Hexagonal ZrTaAlC from first principles

This crystal was modelled from TiTaAlC (P63mc) by replacing Ti by Zr.

How was it computed?
The geometry is from r2SCAN (500 eV cutoff) under symmetry constraints. Values from PBEsol follow a separate relaxation.

Computing times, on virtual CPUs of a shared AMD EPYC server
Method | k-points | One run
r2SCAN | 15×15×3 | 61 s on 1 CPU
PBEsol | 15×15×3 | 24 s on 1 CPU
r2SCAN+SOC | 15×15×3 | 2.4 min on 1 CPU
HSE06 | 12×12×3 | 58 s on 6 CPUs
HISS+SOC | 12×12×3 | 2.7 min on 16 CPUs
One run is the wall time to compute the 8-atom cell from scratch, at fixed geometry with those k-points, plus any analysis of its bands, orbitals and charges, which differs between methods.

The formation energy's elemental references include diamond-cubic C. The resistivity is only the part that phonons cause in a perfect, ordered crystal, by the Boltzmann equation with harmonic phonons and no thermal expansion. In tests, half of 74 compounds measured 1.1 to 2 times r2SCAN's value, or 1.2 to 2.1 times PBEsol's, in part from their defects. A quarter measured more, carbides often several times as much, and a few about a third less than was computed. Spin-orbit coupling is left out, and can matter with Ta: in tests with Ta, W, Re, Ir and Pt, leaving it out put the resistivity 4 to 36% low. The mean over directions is the inverse of the mean conductivity, and is near a polycrystal's value.

Where are the atoms?
data_ZrTaAlC
_symmetry_space_group_name_H-M 'P63mc'
_symmetry_Int_Tables_number 186
_cell_length_a 3.18
_cell_length_b 3.18
_cell_length_c 14.275
_cell_angle_alpha 90
_cell_angle_beta 90
_cell_angle_gamma 120
loop_
_atom_site_label
_atom_site_fract_x
_atom_site_fract_y
_atom_site_fract_z
C1 0 0 0.407
Al1 0.6667 0.3333 0.1692
Zr1 0.3333 0.6667 0.0026
Ta1 0.3333 0.6667 0.3244

What is known of its stability?
At 0 K, r2SCAN finds no imaginary vibration in a supercell of 400 atoms.

What does the calculation predict?
Formation energy (eV/atom): r2SCAN gives −0.710, PBEsol gives −0.667
Volume per atom (Å³): r2SCAN gives 15.63, PBEsol gives 15.37
Resistivity from phonons at 300 K (mean over directions), in μΩ cm: r2SCAN gives 18.4, PBEsol gives 16.9
Bulk modulus (GPa): PBEsol gives 168

It has no band gap in r2SCAN, and the states at the Fermi level are mainly Zr d and Ta d. It has none in HSE06 or HISS+SOC either.